Relaxed structures: MgIn12Sn3

One point defect at a time was put into MgIn12Sn3: Sn-on-In antisite (site 4 of 5); Sn vacancy (site 1 of 2). The perfect cell has 32 atoms. Its lattice was held, and the atoms relaxed.

MgIn12Sn3 (P4/mmm), relaxed in PBEsol:
{"group": "P4/mmm", "cell": {"a": 4.53, "c": 19.77}, "sites": [["In", "1c", 0.5, 0.5, 0], ["In", "1d", 0.5, 0.5, 0.5], ["In", "2h", 0.5, 0.5, 0.2454], ["In", "4i", 0, 0.5, 0.119], ["In", "4i", 0, 0.5, 0.3731], ["Mg", "1a", 0, 0, 0], ["Sn", "1b", 0, 0, 0.5], ["Sn", "2g", 0, 0, 0.2457]]}

A neutral Sn-on-In antisite (site 4 of 5) in MgIn12Sn3 (P4/mmm), 32-atom cell, relaxed in PBEsol:
32
Lattice="4.5299 4.5299 0 4.5299 -4.5299 0 0 4.5299 -19.7699" pbc="T T T"
Sn 4.53 2.265 -17.487
In 2.265 4.53 -17.421
In 6.795 4.53 -17.421
In 4.53 6.795 -17.419
Sn 4.53 0.088 -14.891
In 2.183 2.265 -14.915
In 6.877 2.265 -14.915
Sn 4.53 4.442 -14.891
In 4.53 2.265 -12.371
In 2.265 4.53 -12.389
In 6.795 4.53 -12.389
In 4.53 6.795 -12.407
Sn 4.53 -0.043 -9.881
In 2.3 2.265 -9.876
In 6.76 2.265 -9.876
Sn 4.53 4.573 -9.881
In 4.53 -2.265 -7.381
In 2.265 0 -7.373
In 6.795 0 -7.373
In 4.53 2.265 -7.381
Sn 4.53 0.009 -4.851
Sn 4.53 4.521 -4.851
In 2.249 2.265 -4.845
In 6.811 2.265 -4.845
In 2.265 0 -2.352
In 6.795 0 -2.352
In 4.53 2.265 -2.385
In 4.53 -2.265 -2.345
Mg 4.53 -4.523 -0.002
Mg 4.53 -0.007 -0.002
In 2.297 2.265 -0.007
In 6.763 2.265 -0.007

A neutral Sn vacancy (site 1 of 2) in MgIn12Sn3 (P4/mmm), 32-atom cell, relaxed in PBEsol:
{"group": "I4/mmm", "cell": {"a": 6.406, "c": 39.54}, "sites": [["In", "4c", 0, 0.5, 0], ["In", "4d", 0, 0.5, 0.25], ["In", "8g", 0, 0.5, 0.1248], ["In", "16m", 0.2451, 0.2451, 0.4397], ["In", "16m", 0.2483, 0.2483, 0.1894], ["Mg", "4e", 0, 0, 0.2503], ["Sn", "2a", 0, 0, 0], ["Sn", "4e", 0, 0, 0.1226], ["Sn", "4e", 0, 0, 0.3735]]}
